Relaxed structures: SrO

Biaxial strain was applied to SrO in the (001) plane. Positive strain is tensile. The atoms and the rest of the lattice relaxed, so that the only stress is the imposed one.

SrO (Fm-3m), -1.6% biaxial strain in the (001) plane, relaxed in r2SCAN (our DFT code):
{"group": "I4/mmm", "cell": {"a": 3.59, "c": 5.205}, "sites": [["O", "2b", 0, 0, 0.5], ["Sr", "2a", 0, 0, 0]]}

SrO (Fm-3m), -1.6% biaxial strain in the (001) plane, relaxed in PBEsol (VASP):
{"group": "I4/mmm", "cell": {"a": 3.572, "c": 5.178}, "sites": [["O", "2b", 0, 0, 0.5], ["Sr", "2a", 0, 0, 0]]}

SrO (Fm-3m), -1.6% biaxial strain in the (001) plane, relaxed in LDA (Quantum ESPRESSO):
{"group": "I4/mmm", "cell": {"a": 3.524, "c": 5.107}, "sites": [["O", "2b", 0, 0, 0.5], ["Sr", "2a", 0, 0, 0]]}

SrO (Fm-3m), -1.6% biaxial strain in the (001) plane, relaxed in r2SCAN+D3(BJ)-ATM (our DFT code):
{"group": "I4/mmm", "cell": {"a": 3.58, "c": 5.188}, "sites": [["O", "2b", 0, 0, 0.5], ["Sr", "2a", 0, 0, 0]]}

SrO (Fm-3m), -0.8% biaxial strain in the (001) plane, relaxed in r2SCAN (our DFT code):
{"group": "I4/mmm", "cell": {"a": 3.619, "c": 5.182}, "sites": [["O", "2b", 0, 0, 0.5], ["Sr", "2a", 0, 0, 0]]}

SrO (Fm-3m), -0.8% biaxial strain in the (001) plane, relaxed in PBEsol (VASP):
{"group": "I4/mmm", "cell": {"a": 3.601, "c": 5.156}, "sites": [["O", "2b", 0, 0, 0.5], ["Sr", "2a", 0, 0, 0]]}

SrO (Fm-3m), -0.8% biaxial strain in the (001) plane, relaxed in LDA (Quantum ESPRESSO):
{"group": "I4/mmm", "cell": {"a": 3.553, "c": 5.085}, "sites": [["O", "2b", 0, 0, 0.5], ["Sr", "2a", 0, 0, 0]]}

SrO (Fm-3m), -0.8% biaxial strain in the (001) plane, relaxed in r2SCAN+D3(BJ)-ATM (our DFT code):
{"group": "I4/mmm", "cell": {"a": 3.609, "c": 5.166}, "sites": [["O", "2b", 0, 0, 0.5], ["Sr", "2a", 0, 0, 0]]}

SrO (Fm-3m), +0.8% biaxial strain in the (001) plane, relaxed in r2SCAN (our DFT code):
{"group": "I4/mmm", "cell": {"a": 3.678, "c": 5.138}, "sites": [["O", "2b", 0, 0, 0.5], ["Sr", "2a", 0, 0, 0]]}

SrO (Fm-3m), +0.8% biaxial strain in the (001) plane, relaxed in PBEsol (VASP):
{"group": "I4/mmm", "cell": {"a": 3.659, "c": 5.113}, "sites": [["O", "2b", 0, 0, 0.5], ["Sr", "2a", 0, 0, 0]]}

SrO (Fm-3m), +0.8% biaxial strain in the (001) plane, relaxed in LDA (Quantum ESPRESSO):
{"group": "I4/mmm", "cell": {"a": 3.61, "c": 5.045}, "sites": [["O", "2b", 0, 0, 0.5], ["Sr", "2a", 0, 0, 0]]}

SrO (Fm-3m), +0.8% biaxial strain in the (001) plane, relaxed in r2SCAN+D3(BJ)-ATM (our DFT code):
{"group": "I4/mmm", "cell": {"a": 3.667, "c": 5.124}, "sites": [["O", "2b", 0, 0, 0.5], ["Sr", "2a", 0, 0, 0]]}

SrO (Fm-3m), +1.6% biaxial strain in the (001) plane, relaxed in r2SCAN (our DFT code):
{"group": "I4/mmm", "cell": {"a": 3.707, "c": 5.117}, "sites": [["O", "2b", 0, 0, 0.5], ["Sr", "2a", 0, 0, 0]]}

SrO (Fm-3m), +1.6% biaxial strain in the (001) plane, relaxed in PBEsol (VASP):
{"group": "I4/mmm", "cell": {"a": 3.688, "c": 5.093}, "sites": [["O", "2b", 0, 0, 0.5], ["Sr", "2a", 0, 0, 0]]}

SrO (Fm-3m), +1.6% biaxial strain in the (001) plane, relaxed in LDA (Quantum ESPRESSO):
{"group": "I4/mmm", "cell": {"a": 3.639, "c": 5.026}, "sites": [["O", "2b", 0, 0, 0.5], ["Sr", "2a", 0, 0, 0]]}

SrO (Fm-3m), +1.6% biaxial strain in the (001) plane, relaxed in r2SCAN+D3(BJ)-ATM (our DFT code):
{"group": "I4/mmm", "cell": {"a": 3.696, "c": 5.104}, "sites": [["O", "2b", 0, 0, 0.5], ["Sr", "2a", 0, 0, 0]]}

SrO (Fm-3m), +1.6% biaxial strain in the (001) plane, other dimensions held, relaxed in r2SCAN (our DFT code):
{"group": "I4/mmm", "cell": {"a": 3.707, "c": 5.16}, "sites": [["O", "2b", 0, 0, 0.5], ["Sr", "2a", 0, 0, 0]]}

SrO (Fm-3m), +1.6% biaxial strain in the (001) plane, other dimensions held, relaxed in PBEsol (VASP):
{"group": "I4/mmm", "cell": {"a": 3.688, "c": 5.134}, "sites": [["O", "2b", 0, 0, 0.5], ["Sr", "2a", 0, 0, 0]]}

SrO (Fm-3m), +1.6% biaxial strain in the (001) plane, other dimensions held, relaxed in LDA (Quantum ESPRESSO):
{"group": "I4/mmm", "cell": {"a": 3.639, "c": 5.065}, "sites": [["O", "2b", 0, 0, 0.5], ["Sr", "2a", 0, 0, 0]]}

SrO (Fm-3m), +1.6% biaxial strain in the (001) plane, other dimensions held, relaxed in r2SCAN+D3(BJ)-ATM (our DFT code):
{"group": "I4/mmm", "cell": {"a": 3.696, "c": 5.145}, "sites": [["O", "2b", 0, 0, 0.5], ["Sr", "2a", 0, 0, 0]]}
